Relaxed structures: GaAl6Sb7

In GaAl6Sb7, every Sb atom was replaced by P or As. Each began in the structure of GaAl6Sb7, and the atoms and the lattice relaxed within its symmetry.

GaAl6Sb7 (I-4m2), relaxed in PBE (SIESTA):
{"group": "I-4m2", "cell": {"a": 4.418, "c": 43.601}, "sites": [["Al", "4e", 0, 0, 0.1428], ["Al", "4e", 0, 0, 0.2857], ["Al", "4e", 0, 0, 0.4286], ["Ga", "2a", 0, 0, 0], ["Sb", "2c", 0, 0.5, 0.25], ["Sb", "4f", 0, 0.5, 0.1071], ["Sb", "4f", 0, 0.5, 0.5358], ["Sb", "4f", 0, 0.5, 0.6786]]}

GaAl6P7 (I-4m2), relaxed in PBE (SIESTA):
{"group": "I-4m2", "cell": {"a": 3.91, "c": 38.663}, "sites": [["Al", "4e", 0, 0, 0.1429], ["Al", "4e", 0, 0, 0.2857], ["Al", "4e", 0, 0, 0.4285], ["Ga", "2a", 0, 0, 0], ["P", "2c", 0, 0.5, 0.25], ["P", "4f", 0, 0.5, 0.1072], ["P", "4f", 0, 0.5, 0.5361], ["P", "4f", 0, 0.5, 0.6786]]}

GaAl6As7 (I-4m2), relaxed in PBE (SIESTA):
{"group": "I-4m2", "cell": {"a": 4.071, "c": 40.254}, "sites": [["Al", "4e", 0, 0, 0.143], ["Al", "4e", 0, 0, 0.2857], ["Al", "4e", 0, 0, 0.4284], ["As", "2c", 0, 0.5, 0.25], ["As", "4f", 0, 0.5, 0.1073], ["As", "4f", 0, 0.5, 0.5362], ["As", "4f", 0, 0.5, 0.6787], ["Ga", "2a", 0, 0, 0]]}
